Relaxed structures: GaO

Films of GaO with (010) faces were cut to different thicknesses. Each has the bulk's composition, and bare surfaces. The in-plane lattice was held at the bulk's, and all atoms relaxed.

GaO (Immm), relaxed in HSE06:
{"group": "Immm", "cell": {"a": 3.315, "b": 3.938, "c": 8.263}, "sites": [["Ga", "4i", 0, 0, 0.1478], ["O", "4j", 0, 0.5, 0.2289]]}

GaO (Immm), relaxed in r2SCAN+D3(BJ):
{"group": "Immm", "cell": {"a": 3.269, "b": 3.954, "c": 8.197}, "sites": [["Ga", "4i", 0, 0, 0.1471], ["O", "4j", 0, 0.5, 0.2252]]}

The (010) surface of GaO (Immm), 4.0 Å film, relaxed in HSE06:
8
Lattice="8.2621 0 0 0 3.3141 0 0 0 14.9841" pbc="T T F"
O 2.042 0 6.465
O 6.22 0 6.465
Ga 2.932 1.657 6.748
Ga 5.33 1.657 6.748
Ga 1.199 0 8.236
Ga 7.063 0 8.236
O 2.089 1.657 8.519
O 6.173 1.657 8.519

The (010) surface of GaO (Immm), 4.0 Å film, relaxed in PBEsol:
8
Lattice="8.2414 0 0 0 3.2829 0 0 0 14.9841" pbc="T T F"
O 2.011 0 6.448
O 6.23 0 6.448
Ga 2.931 1.641 6.743
Ga 5.311 1.641 6.743
Ga 1.19 0 8.242
Ga 7.052 0 8.242
O 2.109 1.641 8.536
O 6.132 1.641 8.536

The (010) surface of GaO (Immm), 4.0 Å film, relaxed in r2SCAN:
8
Lattice="8.2294 0 0 0 3.2904 0 0 0 14.9841" pbc="T T F"
O 2.015 0 6.458
O 6.214 0 6.458
Ga 2.923 1.645 6.74
Ga 5.306 1.645 6.74
Ga 1.192 0 8.245
Ga 7.038 0 8.245
O 2.099 1.645 8.526
O 6.13 1.645 8.526

The (010) surface of GaO (Immm), 4.0 Å film, relaxed in r2SCAN+D3(BJ):
8
Lattice="8.1971 0 0 0 3.269 0 0 0 14.9841" pbc="T T F"
O 1.988 0 6.454
O 6.209 0 6.454
Ga 2.908 1.634 6.728
Ga 5.289 1.634 6.728
Ga 1.191 0 8.256
Ga 7.006 0 8.256
O 2.111 1.634 8.53
O 6.086 1.634 8.53

The (010) surface of GaO (Immm), 6.0 Å film, relaxed in HSE06:
12
Lattice="8.2621 0 0 0 3.3141 0 0 0 16.9682" pbc="T T F"
O 1.996 0 6.511
O 6.266 0 6.511
Ga 2.9 1.657 6.608
Ga 5.362 1.657 6.608
Ga 1.229 0 8.484
Ga 7.033 0 8.484
O 2.253 1.657 8.484
O 6.009 1.657 8.484
Ga 2.9 1.657 10.36
Ga 5.362 1.657 10.36
O 1.996 0 10.457
O 6.266 0 10.457

The (010) surface of GaO (Immm), 6.0 Å film, relaxed in PBEsol:
12
Lattice="8.2414 0 0 0 3.2829 0 0 0 16.9682" pbc="T T F"
O 1.962 0 6.492
O 6.28 0 6.492
Ga 2.9 1.641 6.591
Ga 5.342 1.641 6.591
Ga 1.222 0 8.484
Ga 7.02 0 8.484
O 2.279 1.641 8.484
O 5.963 1.641 8.484
Ga 2.9 1.641 10.377
Ga 5.342 1.641 10.377
O 1.962 0 10.476
O 6.28 0 10.476

The (010) surface of GaO (Immm), 6.0 Å film, relaxed in r2SCAN:
12
Lattice="8.2294 0 0 0 3.2904 0 0 0 16.9682" pbc="T T F"
O 1.969 0 6.502
O 6.26 0 6.502
Ga 2.892 1.645 6.598
Ga 5.337 1.645 6.598
Ga 1.222 0 8.484
Ga 7.008 0 8.484
O 2.266 1.645 8.484
O 5.963 1.645 8.484
Ga 2.892 1.645 10.37
Ga 5.337 1.645 10.37
O 1.969 0 10.466
O 6.26 0 10.466

The (010) surface of GaO (Immm), 6.0 Å film, relaxed in r2SCAN+D3(BJ):
12
Lattice="8.1971 0 0 0 3.269 0 0 0 16.9682" pbc="T T F"
O 1.946 0 6.495
O 6.251 0 6.495
Ga 2.878 1.634 6.589
Ga 5.319 1.634 6.589
Ga 1.218 0 8.484
Ga 6.979 0 8.484
O 2.274 1.634 8.484
O 5.923 1.634 8.484
Ga 2.878 1.634 10.379
Ga 5.319 1.634 10.379
O 1.946 0 10.473
O 6.251 0 10.473

The (010) surface of GaO (Immm), 7.9 Å film, relaxed in HSE06:
16
Lattice="8.2621 0 0 0 3.3141 0 0 0 18.9523" pbc="T T F"
O 2.007 0 6.504
O 6.255 0 6.504
Ga 2.914 1.657 6.65
Ga 5.348 1.657 6.65
Ga 1.228 0 8.402
Ga 7.034 0 8.402
O 2.246 1.657 8.508
O 6.016 1.657 8.508
O 1.885 0 10.444
O 6.377 0 10.444
Ga 2.903 1.657 10.551
Ga 5.359 1.657 10.551
Ga 1.217 0 12.302
Ga 7.045 0 12.302
O 2.124 1.657 12.448
O 6.138 1.657 12.448

The (010) surface of GaO (Immm), 7.9 Å film, relaxed in PBEsol:
16
Lattice="8.2414 0 0 0 3.2829 0 0 0 18.9523" pbc="T T F"
O 1.974 0 6.478
O 6.268 0 6.478
Ga 2.913 1.641 6.628
Ga 5.328 1.641 6.628
Ga 1.219 0 8.397
Ga 7.022 0 8.397
O 2.272 1.641 8.506
O 5.969 1.641 8.506
O 1.848 0 10.447
O 6.393 0 10.447
Ga 2.902 1.641 10.555
Ga 5.34 1.641 10.555
Ga 1.207 0 12.324
Ga 7.034 0 12.324
O 2.147 1.641 12.474
O 6.094 1.641 12.474

The (010) surface of GaO (Immm), 7.9 Å film, relaxed in r2SCAN:
16
Lattice="8.2294 0 0 0 3.2904 0 0 0 18.9523" pbc="T T F"
O 1.981 0 6.493
O 6.249 0 6.493
Ga 2.905 1.645 6.637
Ga 5.324 1.645 6.637
Ga 1.22 0 8.403
Ga 7.01 0 8.403
O 2.259 1.645 8.507
O 5.971 1.645 8.507
O 1.856 0 10.446
O 6.373 0 10.446
Ga 2.895 1.645 10.55
Ga 5.335 1.645 10.55
Ga 1.209 0 12.316
Ga 7.02 0 12.316
O 2.134 1.645 12.46
O 6.095 1.645 12.46

The (010) surface of GaO (Immm), 7.9 Å film, relaxed in r2SCAN+D3(BJ):
16
Lattice="8.1971 0 0 0 3.269 0 0 0 18.9523" pbc="T T F"
O 1.957 0 6.484
O 6.24 0 6.484
Ga 2.892 1.634 6.626
Ga 5.306 1.634 6.626
Ga 1.215 0 8.404
Ga 6.982 0 8.404
O 2.264 1.634 8.505
O 5.933 1.634 8.505
O 1.834 0 10.448
O 6.363 0 10.448
Ga 2.883 1.634 10.548
Ga 5.314 1.634 10.548
Ga 1.207 0 12.326
Ga 6.99 0 12.326
O 2.141 1.634 12.468
O 6.056 1.634 12.468

The (010) surface of GaO (Immm), 9.9 Å film, relaxed in HSE06:
20
Lattice="8.2621 0 0 0 3.3141 0 0 0 20.9364" pbc="T T F"
O 2.005 0 6.517
O 6.257 0 6.517
Ga 2.909 1.657 6.647
Ga 5.353 1.657 6.647
Ga 1.221 0 8.438
Ga 7.041 0 8.438
O 2.241 1.657 8.509
O 6.021 1.657 8.509
O 1.877 0 10.468
O 6.385 0 10.468
Ga 2.898 1.657 10.468
Ga 5.364 1.657 10.468
O 2.241 1.657 12.427
O 6.021 1.657 12.427
Ga 1.221 0 12.499
Ga 7.041 0 12.499
Ga 2.909 1.657 14.29
Ga 5.353 1.657 14.29
O 2.005 0 14.42
O 6.257 0 14.42

The (010) surface of GaO (Immm), 9.9 Å film, relaxed in PBEsol:
20
Lattice="8.2414 0 0 0 3.2829 0 0 0 20.9364" pbc="T T F"
O 1.971 0 6.482
O 6.27 0 6.482
Ga 2.909 1.641 6.616
Ga 5.333 1.641 6.616
Ga 1.212 0 8.424
Ga 7.029 0 8.424
O 2.266 1.641 8.496
O 5.976 1.641 8.496
O 1.843 0 10.468
O 6.399 0 10.468
Ga 2.899 1.641 10.468
Ga 5.342 1.641 10.468
O 2.266 1.641 12.44
O 5.976 1.641 12.44
Ga 1.212 0 12.513
Ga 7.029 0 12.513
Ga 2.909 1.641 14.321
Ga 5.333 1.641 14.321
O 1.971 0 14.454
O 6.27 0 14.454

The (010) surface of GaO (Immm), 9.9 Å film, relaxed in r2SCAN:
20
Lattice="8.2294 0 0 0 3.2904 0 0 0 20.9364" pbc="T T F"
O 1.979 0 6.501
O 6.251 0 6.501
Ga 2.901 1.645 6.63
Ga 5.328 1.645 6.63
Ga 1.213 0 8.432
Ga 7.016 0 8.432
O 2.252 1.645 8.503
O 5.977 1.645 8.503
O 1.851 0 10.468
O 6.379 0 10.468
Ga 2.891 1.645 10.468
Ga 5.338 1.645 10.468
O 2.252 1.645 12.434
O 5.977 1.645 12.434
Ga 1.213 0 12.504
Ga 7.016 0 12.504
Ga 2.901 1.645 14.307
Ga 5.328 1.645 14.307
O 1.979 0 14.436
O 6.251 0 14.436

The (010) surface of GaO (Immm), 9.9 Å film, relaxed in r2SCAN+D3(BJ):
20
Lattice="8.1971 0 0 0 3.269 0 0 0 20.9364" pbc="T T F"
O 1.955 0 6.491
O 6.242 0 6.491
Ga 2.887 1.634 6.618
Ga 5.31 1.634 6.618
Ga 1.208 0 8.432
Ga 6.989 0 8.432
O 2.258 1.634 8.5
O 5.939 1.634 8.5
O 1.831 0 10.468
O 6.366 0 10.468
Ga 2.881 1.634 10.468
Ga 5.316 1.634 10.468
O 2.258 1.634 12.437
O 5.939 1.634 12.437
Ga 1.208 0 12.504
Ga 6.989 0 12.504
Ga 2.887 1.634 14.318
Ga 5.31 1.634 14.318
O 1.955 0 14.445
O 6.242 0 14.445
